Relaxed structures: CeFeSi

Biaxial strain was applied to CeFeSi in the (001) plane. Positive strain is tensile. Indices refer to the conventional cell of the ordered crystal (P4/nmm). The atoms and the rest of the lattice relaxed, so that the only stress is the imposed one.

CeFeSi (P4/nmm), spin-polarized, relaxed in PBEsol (VASP):
{"group": "P4/nmm", "origin": 2, "cell": {"a": 3.992, "c": 6.568}, "sites": [["Ce", "2c", 0.25, 0.25, 0.3133], ["Fe", "2a", 0.25, 0.75, 0], ["Si", "2c", 0.25, 0.25, 0.8211]]}

CeFeSi (P4/nmm), +0.75% biaxial strain in the (001) plane, spin-polarized, relaxed in PBEsol (VASP):
{"group": "P4/nmm", "origin": 2, "cell": {"a": 4.022, "c": 6.535}, "sites": [["Ce", "2c", 0.25, 0.25, 0.3124], ["Fe", "2a", 0.25, 0.75, 0], ["Si", "2c", 0.25, 0.25, 0.8204]]}

CeFeSi (P4/nmm), +1.5% biaxial strain in the (001) plane, spin-polarized, relaxed in PBEsol (VASP):
{"group": "P4/nmm", "origin": 2, "cell": {"a": 4.052, "c": 6.503}, "sites": [["Ce", "2c", 0.25, 0.25, 0.3116], ["Fe", "2a", 0.25, 0.75, 0], ["Si", "2c", 0.25, 0.25, 0.8198]]}

CeFeSi (P4/nmm), +2.25% biaxial strain in the (001) plane, spin-polarized, relaxed in PBEsol (VASP):
{"group": "P4/nmm", "origin": 2, "cell": {"a": 4.082, "c": 6.471}, "sites": [["Ce", "2c", 0.25, 0.25, 0.3108], ["Fe", "2a", 0.25, 0.75, 0], ["Si", "2c", 0.25, 0.25, 0.819]]}

CeFeSi (P4/nmm), +2.25% biaxial strain in the (001) plane, other dimensions held, spin-polarized, relaxed in PBEsol (VASP):
{"group": "P4/nmm", "origin": 2, "cell": {"a": 4.082, "c": 6.568}, "sites": [["Ce", "2c", 0.25, 0.25, 0.3079], ["Fe", "2a", 0.25, 0.75, 0], ["Si", "2c", 0.25, 0.25, 0.8212]]}
